Relaxed structures: Ti8Al4CN3

Biaxial strain was applied to Ti8Al4CN3 in the (0001) plane. Positive strain is tensile. The atoms and the rest of the lattice relaxed, so that the only stress is the imposed one.

Ti8Al4CN3 (P-3m1), -2% biaxial strain in the (0001) plane, relaxed in r2SCAN (VASP):
{"group": "P-3m1", "cell": {"a": 2.941, "c": 27.58}, "sites": [["Al", "2d", "1/3", "2/3", 0.3736], ["Al", "2d", "1/3", "2/3", 0.8755], ["C", "1b", 0, 0, 0.5], ["N", "1a", 0, 0, 0], ["N", "2c", 0, 0, 0.249], ["Ti", "2d", "1/3", "2/3", 0.0429], ["Ti", "2d", "1/3", "2/3", 0.206], ["Ti", "2d", "1/3", "2/3", 0.543], ["Ti", "2d", "1/3", "2/3", 0.7082]]}

Ti8Al4CN3 (P-3m1), -2% biaxial strain in the (0001) plane, relaxed in PBEsol (VASP):
{"group": "P-3m1", "cell": {"a": 2.925, "c": 27.429}, "sites": [["Al", "2d", "1/3", "2/3", 0.3736], ["Al", "2d", "1/3", "2/3", 0.8755], ["C", "1b", 0, 0, 0.5], ["N", "1a", 0, 0, 0], ["N", "2c", 0, 0, 0.249], ["Ti", "2d", "1/3", "2/3", 0.0425], ["Ti", "2d", "1/3", "2/3", 0.2064], ["Ti", "2d", "1/3", "2/3", 0.5428], ["Ti", "2d", "1/3", "2/3", 0.7087]]}

Ti8Al4CN3 (P-3m1), -1% biaxial strain in the (0001) plane, relaxed in r2SCAN (VASP):
{"group": "P-3m1", "cell": {"a": 2.971, "c": 27.427}, "sites": [["Al", "2d", "1/3", "2/3", 0.3735], ["Al", "2d", "1/3", "2/3", 0.8756], ["C", "1b", 0, 0, 0.5], ["N", "1a", 0, 0, 0], ["N", "2c", 0, 0, 0.249], ["Ti", "2d", "1/3", "2/3", 0.0427], ["Ti", "2d", "1/3", "2/3", 0.206], ["Ti", "2d", "1/3", "2/3", 0.5429], ["Ti", "2d", "1/3", "2/3", 0.7084]]}

Ti8Al4CN3 (P-3m1), -1% biaxial strain in the (0001) plane, relaxed in PBEsol (VASP):
{"group": "P-3m1", "cell": {"a": 2.955, "c": 27.27}, "sites": [["Al", "2d", "1/3", "2/3", 0.3735], ["Al", "2d", "1/3", "2/3", 0.8756], ["C", "1b", 0, 0, 0.5], ["N", "1a", 0, 0, 0], ["N", "2c", 0, 0, 0.2489], ["Ti", "2d", "1/3", "2/3", 0.0423], ["Ti", "2d", "1/3", "2/3", 0.2064], ["Ti", "2d", "1/3", "2/3", 0.5427], ["Ti", "2d", "1/3", "2/3", 0.7089]]}

Ti8Al4CN3 (P-3m1), +1% biaxial strain in the (0001) plane, relaxed in r2SCAN (VASP):
{"group": "P-3m1", "cell": {"a": 3.031, "c": 27.101}, "sites": [["Al", "2d", "1/3", "2/3", 0.3734], ["Al", "2d", "1/3", "2/3", 0.8756], ["C", "1b", 0, 0, 0.5], ["N", "1a", 0, 0, 0], ["N", "2c", 0, 0, 0.2489], ["Ti", "2d", "1/3", "2/3", 0.0425], ["Ti", "2d", "1/3", "2/3", 0.2062], ["Ti", "2d", "1/3", "2/3", 0.5428], ["Ti", "2d", "1/3", "2/3", 0.709]]}

Ti8Al4CN3 (P-3m1), +1% biaxial strain in the (0001) plane, relaxed in PBEsol (VASP):
{"group": "P-3m1", "cell": {"a": 3.015, "c": 26.932}, "sites": [["Al", "2d", "1/3", "2/3", 0.3734], ["Al", "2d", "1/3", "2/3", 0.8756], ["C", "1b", 0, 0, 0.5], ["N", "1a", 0, 0, 0], ["N", "2c", 0, 0, 0.2488], ["Ti", "2d", "1/3", "2/3", 0.0421], ["Ti", "2d", "1/3", "2/3", 0.2066], ["Ti", "2d", "1/3", "2/3", 0.5425], ["Ti", "2d", "1/3", "2/3", 0.7095]]}

Ti8Al4CN3 (P-3m1), +2% biaxial strain in the (0001) plane, relaxed in r2SCAN (VASP):
{"group": "P-3m1", "cell": {"a": 3.061, "c": 26.949}, "sites": [["Al", "2d", "1/3", "2/3", 0.3733], ["Al", "2d", "1/3", "2/3", 0.8756], ["C", "1b", 0, 0, 0.5], ["N", "1a", 0, 0, 0], ["N", "2c", 0, 0, 0.2489], ["Ti", "2d", "1/3", "2/3", 0.0425], ["Ti", "2d", "1/3", "2/3", 0.2064], ["Ti", "2d", "1/3", "2/3", 0.5427], ["Ti", "2d", "1/3", "2/3", 0.7092]]}

Ti8Al4CN3 (P-3m1), +2% biaxial strain in the (0001) plane, relaxed in PBEsol (VASP):
{"group": "P-3m1", "cell": {"a": 3.044, "c": 26.771}, "sites": [["Al", "2d", "1/3", "2/3", 0.3733], ["Al", "2d", "1/3", "2/3", 0.8756], ["C", "1b", 0, 0, 0.5], ["N", "1a", 0, 0, 0], ["N", "2c", 0, 0, 0.2488], ["Ti", "2d", "1/3", "2/3", 0.042], ["Ti", "2d", "1/3", "2/3", 0.2068], ["Ti", "2d", "1/3", "2/3", 0.5425], ["Ti", "2d", "1/3", "2/3", 0.7097]]}

Ti8Al4CN3 (P-3m1), +2% biaxial strain in the (0001) plane, other dimensions held, relaxed in r2SCAN (VASP):
{"group": "P-3m1", "cell": {"a": 3.061, "c": 27.265}, "sites": [["Al", "2d", "1/3", "2/3", 0.3733], ["Al", "2d", "1/3", "2/3", 0.8756], ["C", "1b", 0, 0, 0.5], ["N", "1a", 0, 0, 0], ["N", "2c", 0, 0, 0.2488], ["Ti", "2d", "1/3", "2/3", 0.0422], ["Ti", "2d", "1/3", "2/3", 0.2065], ["Ti", "2d", "1/3", "2/3", 0.5424], ["Ti", "2d", "1/3", "2/3", 0.7094]]}

Ti8Al4CN3 (P-3m1), +2% biaxial strain in the (0001) plane, other dimensions held, relaxed in PBEsol (VASP):
{"group": "P-3m1", "cell": {"a": 3.044, "c": 27.102}, "sites": [["Al", "2d", "1/3", "2/3", 0.3733], ["Al", "2d", "1/3", "2/3", 0.8756], ["C", "1b", 0, 0, 0.5], ["N", "1a", 0, 0, 0], ["N", "2c", 0, 0, 0.2488], ["Ti", "2d", "1/3", "2/3", 0.0417], ["Ti", "2d", "1/3", "2/3", 0.207], ["Ti", "2d", "1/3", "2/3", 0.5422], ["Ti", "2d", "1/3", "2/3", 0.71]]}
